Relaxed structures: GeS

Shear strain was applied to GeS between [100] and [010]. The strain is the decrease of the right angle between them, in hundredths of a radian. Only the atoms relaxed in the strained cells.

GeS (Pnma), relaxed in r2SCAN+rVV10 (VASP):
{"group": "Pnma", "cell": {"a": 10.589, "b": 3.602, "c": 4.419}, "sites": [["Ge", "4c", 0.125, 0.25, 0.1273], ["S", "4c", 0.1525, 0.75, 0.488]]}

GeS (Pnma), relaxed in vdW-DF2 (VASP):
{"group": "Pnma", "cell": {"a": 11.451, "b": 3.775, "c": 4.722}, "sites": [["Ge", "4c", 0.1316, 0.25, 0.165], ["S", "4c", 0.1557, 0.75, 0.5144]]}

GeS (Pnma), +1.8% shear strain between [100] and [010], relaxed in r2SCAN+rVV10 (VASP):
{"group": "P2_1/c", "cell": {"a": 3.602, "b": 4.42, "c": 10.589, "beta": 91.03}, "sites": [["Ge", "4e", 0.2545, 0.1274, 0.8749], ["S", "4e", 0.2469, 0.5119, 0.1524]]}

GeS (Pnma), +1.8% shear strain between [100] and [010], relaxed in rev-vdW-DF2 (VASP):
{"group": "P2_1/c", "cell": {"a": 3.685, "b": 4.283, "c": 10.603, "beta": 91.03}, "sites": [["Ge", "4e", 0.2554, 0.125, 0.8764], ["S", "4e", 0.2463, 0.0024, 0.6499]]}

GeS (Pnma), +1.8% shear strain between [100] and [010], relaxed in vdW-DF2 (VASP):
{"group": "P2_1/c", "cell": {"a": 3.775, "b": 4.723, "c": 11.456, "beta": 91.03}, "sites": [["Ge", "4e", 0.2558, 0.1667, 0.8684], ["S", "4e", 0.2456, 0.0159, 0.6556]]}

GeS (Pnma), +3.6% shear strain between [100] and [010], relaxed in r2SCAN+rVV10 (VASP):
{"group": "P2_1/c", "cell": {"a": 3.602, "b": 4.42, "c": 10.59, "beta": 92.06}, "sites": [["Ge", "4e", 0.2597, 0.1279, 0.8749], ["S", "4e", 0.2436, 0.5113, 0.1523]]}

GeS (Pnma), +3.6% shear strain between [100] and [010], relaxed in rev-vdW-DF2 (VASP):
{"group": "P2_1/c", "cell": {"a": 3.686, "b": 4.283, "c": 10.604, "beta": 92.06}, "sites": [["Ge", "4e", 0.2604, 0.1257, 0.8762], ["S", "4e", 0.2428, 0.0033, 0.6498]]}

GeS (Pnma), +3.6% shear strain between [100] and [010], relaxed in vdW-DF2 (VASP):
{"group": "P2_1/c", "cell": {"a": 3.775, "b": 4.723, "c": 11.457, "beta": 92.07}, "sites": [["Ge", "4e", 0.2618, 0.167, 0.8683], ["S", "4e", 0.241, 0.0164, 0.6556]]}

GeS (Pnma), +5.4% shear strain between [100] and [010], relaxed in r2SCAN+rVV10 (VASP):
{"group": "P2_1/c", "cell": {"a": 3.603, "b": 4.42, "c": 10.592, "beta": 93.09}, "sites": [["Ge", "4e", 0.2647, 0.1284, 0.8747], ["S", "4e", 0.2403, 0.5105, 0.1521]]}

GeS (Pnma), +5.4% shear strain between [100] and [010], relaxed in rev-vdW-DF2 (VASP):
{"group": "P2_1/c", "cell": {"a": 3.687, "b": 4.283, "c": 10.606, "beta": 93.09}, "sites": [["Ge", "4e", 0.2647, 0.1264, 0.876], ["S", "4e", 0.2394, 0.0045, 0.6495]]}

GeS (Pnma), +5.4% shear strain between [100] and [010], relaxed in vdW-DF2 (VASP):
{"group": "P2_1/c", "cell": {"a": 3.776, "b": 4.723, "c": 11.459, "beta": 93.1}, "sites": [["Ge", "4e", 0.2677, 0.1662, 0.8682], ["S", "4e", 0.2365, 0.0158, 0.6556]]}
